Relaxed structures: MoNiSi

Films of MoNiSi with (110) faces were cut to different thicknesses. Each has the bulk's composition, and bare surfaces. Indices refer to the conventional cell of the ordered crystal (F-43m). The in-plane lattice was held at the bulk's, and all atoms relaxed.

The (110) surface of MoNiSi (F-43m), 3.9 Å film, relaxed in PBEsol (VASP):
6
Lattice="5.5394 0 0 0 3.9169 0 0 0 14.9587" pbc="T T F"
Ni 2.71 1.958 6.43
Si 4.255 0 6.483
Mo 1.344 0 6.706
Mo 4.114 1.958 8.253
Ni 5.48 0 8.529
Si 1.485 1.958 8.476

The (110) surface of MoNiSi (F-43m), 5.9 Å film, spin-polarized, relaxed in PBEsol (VASP):
9
Lattice="5.5394 0 0 0 3.9169 0 0 0 16.9173" pbc="T T F"
Si 4.21 0 6.446
Mo 1.325 0 6.498
Ni 2.75 1.958 6.612
Ni 0.006 0 8.459
Si 1.376 1.958 8.459
Mo 4.205 1.958 8.459
Ni 2.75 1.958 10.306
Mo 1.325 0 10.42
Si 4.21 0 10.471

The (110) surface of MoNiSi (F-43m), 7.8 Å film, spin-polarized, relaxed in PBEsol (VASP):
12
Lattice="5.5394 0 0 0 3.9169 0 0 0 18.876" pbc="T T F"
Si 4.23 0 6.476
Mo 1.318 0 6.589
Ni 2.762 1.958 6.556
Si 1.365 1.958 8.394
Mo 4.189 1.958 8.392
Ni 5.524 0 8.608
Ni 2.754 1.958 10.268
Mo 1.42 0 10.484
Si 4.134 0 10.482
Ni 5.531 0 12.32
Mo 4.087 1.958 12.287
Si 1.461 1.958 12.4

The (110) surface of MoNiSi (F-43m), 9.8 Å film, spin-polarized, relaxed in PBEsol (VASP):
15
Lattice="5.5394 0 0 0 3.9169 0 0 0 20.8347" pbc="T T F"
Si 4.216 0 6.461
Mo 1.329 0 6.571
Ni 2.734 1.958 6.568
Mo 4.179 1.958 8.405
Ni 5.517 0 8.531
Si 1.386 1.958 8.45
Mo 1.413 0 10.417
Si 4.138 0 10.417
Ni 2.811 1.958 10.417
Ni 5.517 0 12.304
Si 1.386 1.958 12.384
Mo 4.179 1.958 12.43
Mo 1.329 0 14.264
Ni 2.734 1.958 14.267
Si 4.216 0 14.373
